Relaxed structures: AlCu

A uniaxial stress strained AlCu along [1-100]. Positive strain is tensile. The atoms and the rest of the lattice relaxed, so that the only stress is the imposed one.

AlCu (P6/mmm), relaxed in AM05 (VASP) (doubtful: the k-mesh, or the interpolation on it, may be too coarse):
{"group": "P6/mmm", "cell": {"a": 4.986, "c": 4.128}, "sites": [["Al", "1a", 0, 0, 0], ["Al", "2d", "1/3", "2/3", 0.5], ["Cu", "3f", 0, 0.5, 0]]}

AlCu (P6/mmm), relaxed in TM (VASP) (doubtful: the k-mesh, or the interpolation on it, may be too coarse):
{"group": "P6/mmm", "cell": {"a": 4.968, "c": 4.112}, "sites": [["Al", "1a", 0, 0, 0], ["Al", "2d", "1/3", "2/3", 0.5], ["Cu", "3f", 0, 0.5, 0]]}

AlCu (P6/mmm), relaxed in r2SCAN+D4 (our DFT code) (doubtful: the k-mesh, or the interpolation on it, may be too coarse):
{"group": "P6/mmm", "cell": {"a": 4.975, "c": 4.119}, "sites": [["Al", "1a", 0, 0, 0], ["Al", "2d", "1/3", "2/3", 0.5], ["Cu", "3f", 0, 0.5, 0]]}

AlCu (P6/mmm), relaxed in HSEsol (our DFT code) (doubtful: differences from other cells or methods may come from unequal k-meshes, smearings or other settings):
{"group": "P6/mmm", "cell": {"a": 4.97, "c": 4.147}, "sites": [["Al", "1a", 0, 0, 0], ["Al", "2d", "1/3", "2/3", 0.5], ["Cu", "3f", 0, 0.5, 0]]}

AlCu (P6/mmm), relaxed in LDA (SIESTA) (doubtful: the k-mesh, or the interpolation on it, may be too coarse):
{"group": "P6/mmm", "cell": {"a": 4.94, "c": 4.094}, "sites": [["Al", "1a", 0, 0, 0], ["Al", "2d", "1/3", "2/3", 0.5], ["Cu", "3f", 0, 0.5, 0]]}

AlCu (P6/mmm), -2.4% uniaxial strain along [1-100], relaxed in r2SCAN (our DFT code) (doubtful: the k-mesh, or the interpolation on it, may be too coarse):
{"group": "Cmmm", "cell": {"a": 5.052, "b": 8.441, "c": 4.153}, "sites": [["Al", "2a", 0, 0, 0], ["Al", "4j", 0, 0.33, 0.5], ["Cu", "2b", 0, 0.5, 0], ["Cu", "4e", 0.25, 0.25, 0]]}

AlCu (P6/mmm), -2.4% uniaxial strain along [1-100], relaxed in PBEsol (our DFT code) (doubtful: the k-mesh, or the interpolation on it, may be too coarse):
{"group": "Cmmm", "cell": {"a": 5.045, "b": 8.425, "c": 4.142}, "sites": [["Al", "2a", 0, 0, 0], ["Al", "4j", 0, 0.33, 0.5], ["Cu", "2b", 0, 0.5, 0], ["Cu", "4e", 0.25, 0.25, 0]]}

AlCu (P6/mmm), -2.4% uniaxial strain along [1-100], relaxed in AM05 (VASP) (doubtful: the k-mesh, or the interpolation on it, may be too coarse):
{"group": "Cmmm", "cell": {"a": 5.044, "b": 8.428, "c": 4.144}, "sites": [["Al", "2a", 0, 0, 0], ["Al", "4j", 0, 0.3299, 0.5], ["Cu", "2b", 0, 0.5, 0], ["Cu", "4e", 0.25, 0.25, 0]]}

AlCu (P6/mmm), -2.4% uniaxial strain along [1-100], relaxed in TM (VASP) (doubtful: the k-mesh, or the interpolation on it, may be too coarse):
{"group": "Cmmm", "cell": {"a": 5.032, "b": 8.398, "c": 4.129}, "sites": [["Al", "2a", 0, 0, 0], ["Al", "4j", 0, 0.3297, 0.5], ["Cu", "2b", 0, 0.5, 0], ["Cu", "4e", 0.25, 0.25, 0]]}

AlCu (P6/mmm), -2.4% uniaxial strain along [1-100], relaxed in r2SCAN+D4 (our DFT code) (doubtful: the k-mesh, or the interpolation on it, may be too coarse):
{"group": "Cmmm", "cell": {"a": 5.034, "b": 8.41, "c": 4.135}, "sites": [["Al", "2a", 0, 0, 0], ["Al", "4j", 0, 0.3299, 0.5], ["Cu", "2b", 0, 0.5, 0], ["Cu", "4e", 0.25, 0.25, 0]]}

AlCu (P6/mmm), -2.4% uniaxial strain along [1-100], relaxed in HSE06 (our DFT code) (doubtful: differences from other cells or methods may come from unequal k-meshes, smearings or other settings):
{"group": "Cmmm", "cell": {"a": 5.089, "b": 8.483, "c": 4.182}, "sites": [["Al", "2a", 0, 0, 0], ["Al", "4j", 0, 0.3299, 0.5], ["Cu", "2b", 0, 0.5, 0], ["Cu", "4e", 0.25, 0.25, 0]]}

AlCu (P6/mmm), -2.4% uniaxial strain along [1-100], relaxed in HSEsol (our DFT code) (doubtful: differences from other cells or methods may come from unequal k-meshes, smearings or other settings):
{"group": "Cmmm", "cell": {"a": 5.04, "b": 8.402, "c": 4.149}, "sites": [["Al", "2a", 0, 0, 0], ["Al", "4j", 0, 0.33, 0.5], ["Cu", "2b", 0, 0.5, 0], ["Cu", "4e", 0.25, 0.25, 0]]}

AlCu (P6/mmm), -2.4% uniaxial strain along [1-100], relaxed in LDA (SIESTA) (doubtful: the k-mesh, or the interpolation on it, may be too coarse):
{"group": "Cmmm", "cell": {"a": 4.998, "b": 8.352, "c": 4.109}, "sites": [["Al", "2a", 0, 0, 0], ["Al", "4j", 0, 0.33, 0.5], ["Cu", "2b", 0, 0.5, 0], ["Cu", "4e", 0.25, 0.25, 0]]}

AlCu (P6/mmm), -1.2% uniaxial strain along [1-100], relaxed in r2SCAN (our DFT code) (doubtful: the k-mesh, or the interpolation on it, may be too coarse):
{"group": "Cmmm", "cell": {"a": 5.026, "b": 8.545, "c": 4.144}, "sites": [["Al", "2a", 0, 0, 0], ["Al", "4j", 0, 0.3316, 0.5], ["Cu", "2b", 0, 0.5, 0], ["Cu", "4e", 0.25, 0.25, 0]]}

AlCu (P6/mmm), -1.2% uniaxial strain along [1-100], relaxed in PBEsol (our DFT code) (doubtful: the k-mesh, or the interpolation on it, may be too coarse):
{"group": "Cmmm", "cell": {"a": 5.018, "b": 8.529, "c": 4.133}, "sites": [["Al", "2a", 0, 0, 0], ["Al", "4j", 0, 0.3315, 0.5], ["Cu", "2b", 0, 0.5, 0], ["Cu", "4e", 0.25, 0.25, 0]]}

AlCu (P6/mmm), -1.2% uniaxial strain along [1-100], relaxed in AM05 (VASP) (doubtful: the k-mesh, or the interpolation on it, may be too coarse):
{"group": "Cmmm", "cell": {"a": 5.019, "b": 8.532, "c": 4.134}, "sites": [["Al", "2a", 0, 0, 0], ["Al", "4j", 0, 0.3315, 0.5], ["Cu", "2b", 0, 0.5, 0], ["Cu", "4e", 0.25, 0.25, 0]]}

AlCu (P6/mmm), -1.2% uniaxial strain along [1-100], relaxed in TM (VASP) (doubtful: the k-mesh, or the interpolation on it, may be too coarse):
{"group": "Cmmm", "cell": {"a": 5.002, "b": 8.501, "c": 4.12}, "sites": [["Al", "2a", 0, 0, 0], ["Al", "4j", 0, 0.3314, 0.5], ["Cu", "2b", 0, 0.5, 0], ["Cu", "4e", 0.25, 0.25, 0]]}

AlCu (P6/mmm), -1.2% uniaxial strain along [1-100], relaxed in r2SCAN+D4 (our DFT code) (doubtful: the k-mesh, or the interpolation on it, may be too coarse):
{"group": "Cmmm", "cell": {"a": 5.008, "b": 8.513, "c": 4.125}, "sites": [["Al", "2a", 0, 0, 0], ["Al", "4j", 0, 0.3315, 0.5], ["Cu", "2b", 0, 0.5, 0], ["Cu", "4e", 0.25, 0.25, 0]]}

AlCu (P6/mmm), -1.2% uniaxial strain along [1-100], relaxed in HSE06 (our DFT code) (doubtful: differences from other cells or methods may come from unequal k-meshes, smearings or other settings):
{"group": "Cmmm", "cell": {"a": 5.056, "b": 8.587, "c": 4.181}, "sites": [["Al", "2a", 0, 0, 0], ["Al", "4j", 0, 0.3316, 0.5], ["Cu", "2b", 0, 0.5, 0], ["Cu", "4e", 0.25, 0.25, 0]]}

AlCu (P6/mmm), -1.2% uniaxial strain along [1-100], relaxed in HSEsol (our DFT code) (doubtful: differences from other cells or methods may come from unequal k-meshes, smearings or other settings):
{"group": "Cmmm", "cell": {"a": 5.008, "b": 8.505, "c": 4.149}, "sites": [["Al", "2a", 0, 0, 0], ["Al", "4j", 0, 0.3317, 0.5], ["Cu", "2b", 0, 0.5, 0], ["Cu", "4e", 0.25, 0.25, 0]]}

AlCu (P6/mmm), -1.2% uniaxial strain along [1-100], relaxed in LDA (SIESTA) (doubtful: the k-mesh, or the interpolation on it, may be too coarse):
{"group": "Cmmm", "cell": {"a": 4.973, "b": 8.454, "c": 4.1}, "sites": [["Al", "2a", 0, 0, 0], ["Al", "4j", 0, 0.3316, 0.5], ["Cu", "2b", 0, 0.5, 0], ["Cu", "4e", 0.25, 0.25, 0]]}

AlCu (P6/mmm), +1.2% uniaxial strain along [1-100], relaxed in r2SCAN (our DFT code) (doubtful: the k-mesh, or the interpolation on it, may be too coarse):
{"group": "Cmmm", "cell": {"a": 4.957, "b": 8.752, "c": 4.136}, "sites": [["Al", "2a", 0, 0, 0], ["Al", "4j", 0, 0.3349, 0.5], ["Cu", "2b", 0, 0.5, 0], ["Cu", "4e", 0.25, 0.25, 0]]}

AlCu (P6/mmm), +1.2% uniaxial strain along [1-100], relaxed in PBEsol (our DFT code) (doubtful: the k-mesh, or the interpolation on it, may be too coarse):
{"group": "Cmmm", "cell": {"a": 4.948, "b": 8.736, "c": 4.126}, "sites": [["Al", "2a", 0, 0, 0], ["Al", "4j", 0, 0.335, 0.5], ["Cu", "2b", 0, 0.5, 0], ["Cu", "4e", 0.25, 0.25, 0]]}

AlCu (P6/mmm), +1.2% uniaxial strain along [1-100], relaxed in AM05 (VASP) (doubtful: the k-mesh, or the interpolation on it, may be too coarse):
{"group": "Cmmm", "cell": {"a": 4.95, "b": 8.739, "c": 4.126}, "sites": [["Al", "2a", 0, 0, 0], ["Al", "4j", 0, 0.335, 0.5], ["Cu", "2b", 0, 0.5, 0], ["Cu", "4e", 0.25, 0.25, 0]]}

AlCu (P6/mmm), +1.2% uniaxial strain along [1-100], relaxed in TM (VASP) (doubtful: the k-mesh, or the interpolation on it, may be too coarse):
{"group": "Cmmm", "cell": {"a": 4.933, "b": 8.708, "c": 4.111}, "sites": [["Al", "2a", 0, 0, 0], ["Al", "4j", 0, 0.3351, 0.5], ["Cu", "2b", 0, 0.5, 0], ["Cu", "4e", 0.25, 0.25, 0]]}

AlCu (P6/mmm), +1.2% uniaxial strain along [1-100], relaxed in r2SCAN+D4 (our DFT code) (doubtful: the k-mesh, or the interpolation on it, may be too coarse):
{"group": "Cmmm", "cell": {"a": 4.937, "b": 8.72, "c": 4.118}, "sites": [["Al", "2a", 0, 0, 0], ["Al", "4j", 0, 0.335, 0.5], ["Cu", "2b", 0, 0.5, 0], ["Cu", "4e", 0.25, 0.25, 0]]}

AlCu (P6/mmm), +1.2% uniaxial strain along [1-100], relaxed in HSE06 (our DFT code) (doubtful: differences from other cells or methods may come from unequal k-meshes, smearings or other settings):
{"group": "Cmmm", "cell": {"a": 4.985, "b": 8.796, "c": 4.171}, "sites": [["Al", "2a", 0, 0, 0], ["Al", "4j", 0, 0.335, 0.5], ["Cu", "2b", 0, 0.5, 0], ["Cu", "4e", 0.25, 0.25, 0]]}

AlCu (P6/mmm), +1.2% uniaxial strain along [1-100], relaxed in HSEsol (our DFT code) (doubtful: differences from other cells or methods may come from unequal k-meshes, smearings or other settings):
{"group": "Cmmm", "cell": {"a": 4.937, "b": 8.712, "c": 4.139}, "sites": [["Al", "2a", 0, 0, 0], ["Al", "4j", 0, 0.335, 0.5], ["Cu", "2b", 0, 0.5, 0], ["Cu", "4e", 0.25, 0.25, 0]]}

AlCu (P6/mmm), +1.2% uniaxial strain along [1-100], relaxed in LDA (SIESTA) (doubtful: the k-mesh, or the interpolation on it, may be too coarse):
{"group": "Cmmm", "cell": {"a": 4.908, "b": 8.66, "c": 4.092}, "sites": [["Al", "2a", 0, 0, 0], ["Al", "4j", 0, 0.3349, 0.5], ["Cu", "2b", 0, 0.5, 0], ["Cu", "4e", 0.25, 0.25, 0]]}

AlCu (P6/mmm), +2.4% uniaxial strain along [1-100], relaxed in r2SCAN (our DFT code) (doubtful: the k-mesh, or the interpolation on it, may be too coarse):
{"group": "Cmmm", "cell": {"a": 4.926, "b": 8.856, "c": 4.135}, "sites": [["Al", "2a", 0, 0, 0], ["Al", "4j", 0, 0.3363, 0.5], ["Cu", "2b", 0, 0.5, 0], ["Cu", "4e", 0.25, 0.25, 0]]}

AlCu (P6/mmm), +2.4% uniaxial strain along [1-100], relaxed in PBEsol (our DFT code) (doubtful: the k-mesh, or the interpolation on it, may be too coarse):
{"group": "Cmmm", "cell": {"a": 4.915, "b": 8.84, "c": 4.125}, "sites": [["Al", "2a", 0, 0, 0], ["Al", "4j", 0, 0.3363, 0.5], ["Cu", "2b", 0, 0.5, 0], ["Cu", "4e", 0.25, 0.25, 0]]}

AlCu (P6/mmm), +2.4% uniaxial strain along [1-100], relaxed in AM05 (VASP) (doubtful: the k-mesh, or the interpolation on it, may be too coarse):
{"group": "Cmmm", "cell": {"a": 4.917, "b": 8.842, "c": 4.126}, "sites": [["Al", "2a", 0, 0, 0], ["Al", "4j", 0, 0.3364, 0.5], ["Cu", "2b", 0, 0.5, 0], ["Cu", "4e", 0.25, 0.25, 0]]}

AlCu (P6/mmm), +2.4% uniaxial strain along [1-100], relaxed in TM (VASP) (doubtful: the k-mesh, or the interpolation on it, may be too coarse):
{"group": "Cmmm", "cell": {"a": 4.908, "b": 8.811, "c": 4.117}, "sites": [["Al", "2a", 0, 0, 0], ["Al", "4j", 0, 0.3364, 0.5], ["Cu", "2b", 0, 0.5, 0], ["Cu", "4e", 0.25, 0.25, 0]]}

AlCu (P6/mmm), +2.4% uniaxial strain along [1-100], relaxed in r2SCAN+D4 (our DFT code) (doubtful: the k-mesh, or the interpolation on it, may be too coarse):
{"group": "Cmmm", "cell": {"a": 4.907, "b": 8.824, "c": 4.118}, "sites": [["Al", "2a", 0, 0, 0], ["Al", "4j", 0, 0.3364, 0.5], ["Cu", "2b", 0, 0.5, 0], ["Cu", "4e", 0.25, 0.25, 0]]}

AlCu (P6/mmm), +2.4% uniaxial strain along [1-100], relaxed in HSE06 (our DFT code) (doubtful: differences from other cells or methods may come from unequal k-meshes, smearings or other settings):
{"group": "Cmmm", "cell": {"a": 4.963, "b": 8.9, "c": 4.165}, "sites": [["Al", "2a", 0, 0, 0], ["Al", "4j", 0, 0.3362, 0.5], ["Cu", "2b", 0, 0.5, 0], ["Cu", "4e", 0.25, 0.25, 0]]}

AlCu (P6/mmm), +2.4% uniaxial strain along [1-100], relaxed in HSEsol (our DFT code) (doubtful: differences from other cells or methods may come from unequal k-meshes, smearings or other settings):
{"group": "Cmmm", "cell": {"a": 4.915, "b": 8.815, "c": 4.132}, "sites": [["Al", "2a", 0, 0, 0], ["Al", "4j", 0, 0.3362, 0.5], ["Cu", "2b", 0, 0.5, 0], ["Cu", "4e", 0.25, 0.25, 0]]}

AlCu (P6/mmm), +2.4% uniaxial strain along [1-100], relaxed in LDA (SIESTA) (doubtful: the k-mesh, or the interpolation on it, may be too coarse):
{"group": "Cmmm", "cell": {"a": 4.877, "b": 8.762, "c": 4.09}, "sites": [["Al", "2a", 0, 0, 0], ["Al", "4j", 0, 0.3363, 0.5], ["Cu", "2b", 0, 0.5, 0], ["Cu", "4e", 0.25, 0.25, 0]]}

AlCu (P6/mmm), +2.4% uniaxial strain along [1-100], other dimensions held, relaxed in r2SCAN (our DFT code):
{"group": "Cmmm", "cell": {"a": 4.993, "b": 8.856, "c": 4.137}, "sites": [["Al", "2a", 0, 0, 0], ["Al", "4j", 0, 0.3351, 0.5], ["Cu", "2b", 0, 0.5, 0], ["Cu", "4e", 0.25, 0.25, 0]]}

AlCu (P6/mmm), +2.4% uniaxial strain along [1-100], other dimensions held, relaxed in PBEsol (our DFT code):
{"group": "Cmmm", "cell": {"a": 4.984, "b": 8.84, "c": 4.127}, "sites": [["Al", "2a", 0, 0, 0], ["Al", "4j", 0, 0.3352, 0.5], ["Cu", "2b", 0, 0.5, 0], ["Cu", "4e", 0.25, 0.25, 0]]}

AlCu (P6/mmm), +2.4% uniaxial strain along [1-100], other dimensions held, relaxed in AM05 (VASP):
{"group": "Cmmm", "cell": {"a": 4.986, "b": 8.842, "c": 4.128}, "sites": [["Al", "2a", 0, 0, 0], ["Al", "4j", 0, 0.3352, 0.5], ["Cu", "2b", 0, 0.5, 0], ["Cu", "4e", 0.25, 0.25, 0]]}

AlCu (P6/mmm), +2.4% uniaxial strain along [1-100], other dimensions held, relaxed in TM (VASP):
{"group": "Cmmm", "cell": {"a": 4.968, "b": 8.811, "c": 4.112}, "sites": [["Al", "2a", 0, 0, 0], ["Al", "4j", 0, 0.3353, 0.5], ["Cu", "2b", 0, 0.5, 0], ["Cu", "4e", 0.25, 0.25, 0]]}

AlCu (P6/mmm), +2.4% uniaxial strain along [1-100], other dimensions held, relaxed in r2SCAN+D4 (our DFT code):
{"group": "Cmmm", "cell": {"a": 4.975, "b": 8.824, "c": 4.119}, "sites": [["Al", "2a", 0, 0, 0], ["Al", "4j", 0, 0.3352, 0.5], ["Cu", "2b", 0, 0.5, 0], ["Cu", "4e", 0.25, 0.25, 0]]}

AlCu (P6/mmm), +2.4% uniaxial strain along [1-100], other dimensions held, relaxed in HSE06 (our DFT code) (doubtful: differences from other cells or methods may come from unequal k-meshes, smearings or other settings):
{"group": "Cmmm", "cell": {"a": 5.018, "b": 8.9, "c": 4.179}, "sites": [["Al", "2a", 0, 0, 0], ["Al", "4j", 0, 0.3353, 0.5], ["Cu", "2b", 0, 0.5, 0], ["Cu", "4e", 0.25, 0.25, 0]]}

AlCu (P6/mmm), +2.4% uniaxial strain along [1-100], other dimensions held, relaxed in HSEsol (our DFT code) (doubtful: differences from other cells or methods may come from unequal k-meshes, smearings or other settings):
{"group": "Cmmm", "cell": {"a": 4.97, "b": 8.815, "c": 4.147}, "sites": [["Al", "2a", 0, 0, 0], ["Al", "4j", 0, 0.3354, 0.5], ["Cu", "2b", 0, 0.5, 0], ["Cu", "4e", 0.25, 0.25, 0]]}

AlCu (P6/mmm), +2.4% uniaxial strain along [1-100], other dimensions held, relaxed in LDA (SIESTA):
{"group": "Cmmm", "cell": {"a": 4.94, "b": 8.762, "c": 4.094}, "sites": [["Al", "2a", 0, 0, 0], ["Al", "4j", 0, 0.3351, 0.5], ["Cu", "2b", 0, 0.5, 0], ["Cu", "4e", 0.25, 0.25, 0]]}
